Relaxed structures: La2AuGe3Si3

In La2AuGe3Si3 at 1 GPa, every Ge atom was replaced by Al, As, Sn or Pb. Each began in the structure of La2AuGe3Si3, and the atoms and the lattice relaxed at 1 GPa within its symmetry.

La2AuAl3Si3 (Amm2), at 1 GPa, relaxed in PBEsol (VASP):
{"group": "Amm2", "cell": {"a": 4.098, "b": 3.98, "c": 23.274}, "sites": [["Al", "2a", 0, 0, 0.7065], ["Al", "2b", 0.5, 0, 0.1034], ["Al", "2b", 0.5, 0, 0.2139], ["Au", "2b", 0.5, 0, 0.7796], ["La", "2a", 0, 0, 0.3396], ["La", "2a", 0, 0, 0.9941], ["Si", "2a", 0, 0, 0.5997], ["Si", "2b", 0.5, 0, 0.4442], ["Si", "2b", 0.5, 0, 0.8881]]}

La2AuAs3Si3 (Amm2), at 1 GPa, relaxed in PBEsol (VASP):
{"group": "Amm2", "cell": {"a": 4.236, "b": 4.08, "c": 22.111}, "sites": [["As", "2a", 0, 0, 0.7082], ["As", "2b", 0.5, 0, 0.095], ["As", "2b", 0.5, 0, 0.2067], ["Au", "2b", 0.5, 0, 0.7831], ["La", "2a", 0, 0, 0.339], ["La", "2a", 0, 0, 0.998], ["Si", "2a", 0, 0, 0.5997], ["Si", "2b", 0.5, 0, 0.4477], ["Si", "2b", 0.5, 0, 0.8915]]}

La2AuSn3Si3 (Amm2), at 1 GPa, relaxed in PBEsol (VASP):
{"group": "Amm2", "cell": {"a": 4.323, "b": 4.178, "c": 23.141}, "sites": [["Au", "2b", 0.5, 0, 0.789], ["La", "2a", 0, 0, 0.3423], ["La", "2a", 0, 0, 0.9913], ["Si", "2a", 0, 0, 0.5924], ["Si", "2b", 0.5, 0, 0.4459], ["Si", "2b", 0.5, 0, 0.8924], ["Sn", "2a", 0, 0, 0.7076], ["Sn", "2b", 0.5, 0, 0.0938], ["Sn", "2b", 0.5, 0, 0.2143]]}

La2AuPb3Si3 (Amm2), at 1 GPa, relaxed in PBEsol (VASP):
{"group": "Amm2", "cell": {"a": 4.165, "b": 3.97, "c": 27.406}, "sites": [["Au", "2b", 0.5, 0, 0.8067], ["La", "2a", 0, 0, 0.3575], ["La", "2a", 0, 0, 0.9862], ["Pb", "2a", 0, 0, 0.6747], ["Pb", "2b", 0.5, 0, 0.0954], ["Pb", "2b", 0.5, 0, 0.2308], ["Si", "2a", 0, 0, 0.5724], ["Si", "2b", 0.5, 0, 0.4463], ["Si", "2b", 0.5, 0, 0.899]]}
